Zr2S2SeTe (P3m1)

This crystal was modelled from Mo2S2SeTe (P3m1; itself made from Mo2S3Se by substitution) by replacing Mo by Zr.

PBE+D3(BJ): plane-wave DFT (GPAW), gave the structure
r2SCAN: meta-GGA DFT (VASP), at the PBE+D3(BJ) geometry
LDA: plane-wave DFT (VASP), relaxed for itself

Computing times, on virtual CPUs of a shared server
Method | k-points | One run
PBE+D3(BJ) (GPAW) | 13×13×3 | 2.2 min on 2 CPUs
LDA (VASP) | 13×13×3 | not given
r2SCAN (VASP) | 13×13×3 | not given
One run is the wall time to compute the 6-atom cell from scratch, at fixed geometry with those k-points, plus any analysis of its bands, orbitals and charges, which differs between methods.

The density of states is a broadened average over interpolated bands, and can be 20% or more from the value at the Fermi level itself. The formation energy's elemental references include the S8 molecule.

Method | Formation energy (eV/atom) | Volume per atom (Å³) | Density of states at E_F (states/eV per atom)
PBE+D3(BJ) | −1.233 | 23.77 | 0.53
r2SCAN | n/a | n/a | 0.44
LDA | −1.231 | 23.25 | 0.57

It has no band gap in PBE+D3(BJ), and the states at the Fermi level are mainly Zr d and Te p. Local-orbital vdW-DF in the program SIESTA disagrees on the volume per atom, giving 28.01 Å³.

The crystal is trigonal (P3m1). Its primitive cell in POSCAR format:
Zr2S2SeTe
1.0
1.8039 0 3.1244
1.8039 0 -3.1244
0 12.6515 0
S Se Zr Te
2 1 2 1
Direct
0 0 0.1221
0 0 0.367
0.3333 0.6667 0.8951
0.3333 0.6667 0.2442
0 0 0.7668
0.3333 0.6667 0.6047